Relaxed structures: Mn4Pd2AlBi

In Mn4Pd2AlBi, every Mn atom was replaced by V or Fe. Each began in the structure of Mn4Pd2AlBi, and the atoms and the lattice relaxed within its symmetry.

Mn4Pd2AlBi (Cm), spin-polarized, not the ground state, relaxed in revPBE (SIESTA):
{"group": "Cm", "cell": {"a": 9.328, "b": 3.961, "c": 8.035, "beta": 114.55}, "sites": [["Al", "2a", 0.2543, 0, 0.3729], ["Bi", "2a", 0.2458, 0, 0.878], ["Mn", "2a", 0.008, 0, 0.0252], ["Mn", "2a", 0.2504, 0.5, 0.6015], ["Mn", "2a", 0.2523, 0.5, 0.1501], ["Mn", "2a", 0.4974, 0.5, 0.4858], ["Pd", "2a", 0.0107, 0.5, 0.2665], ["Pd", "2a", 0.481, 0, 0.72]]}

V4Pd2AlBi (Cm), relaxed in revPBE (SIESTA):
{"group": "Cm", "cell": {"a": 9.323, "b": 4.575, "c": 6.405, "beta": 110.06}, "sites": [["Al", "2a", 0.2536, 0, 0.3731], ["Bi", "2a", 0.2478, 0, 0.8762], ["Pd", "2a", 0.0158, 0.5, 0.2807], ["Pd", "2a", 0.4973, 0, 0.7257], ["V", "2a", 0.258, 0.5, 0.142], ["V", "2a", 0.2711, 0.5, 0.6194], ["V", "2a", 0.4746, 0.5, 0.475], ["V", "2a", 0.4817, 0.5, 0.0079]]}

Fe4Pd2AlBi (started in R3m), spin-polarized, relaxed in revPBE (SIESTA):
{"group": "Cm", "cell": {"a": 7.567, "b": 4.371, "c": 7.867, "beta": 108.64}, "sites": [["Al", "2a", 0.3765, 0.5, 0.63], ["Bi", "2a", 0.373, 0, 0.1184], ["Fe", "2a", 0.004, 0.5, 0.5133], ["Fe", "2a", 0.1178, 0.5, 0.8535], ["Fe", "2a", 0.1312, 0, 0.3932], ["Fe", "2a", 0.4904, 0.5, 0.9705], ["Pd", "2a", 0.2437, 0, 0.7312], ["Pd", "2a", 0.2633, 0.5, 0.2899]]}

V4Pd2AlBi (Cm), held on the lattice of Mn4Pd2AlBi, spin-polarized, relaxed in PBEsol (VASP):
{"group": "Cm", "cell": {"a": 8.93, "b": 3.842, "c": 7.794, "beta": 115.11}, "sites": [["Al", "2a", 0.2537, 0, 0.3755], ["Bi", "2a", 0.247, 0, 0.875], ["Pd", "2a", 0.0095, 0.5, 0.2616], ["Pd", "2a", 0.4883, 0, 0.7331], ["V", "2a", 0.0072, 0, 0.0197], ["V", "2a", 0.2464, 0.5, 0.6072], ["V", "2a", 0.252, 0.5, 0.141], ["V", "2a", 0.4959, 0.5, 0.4869]]}
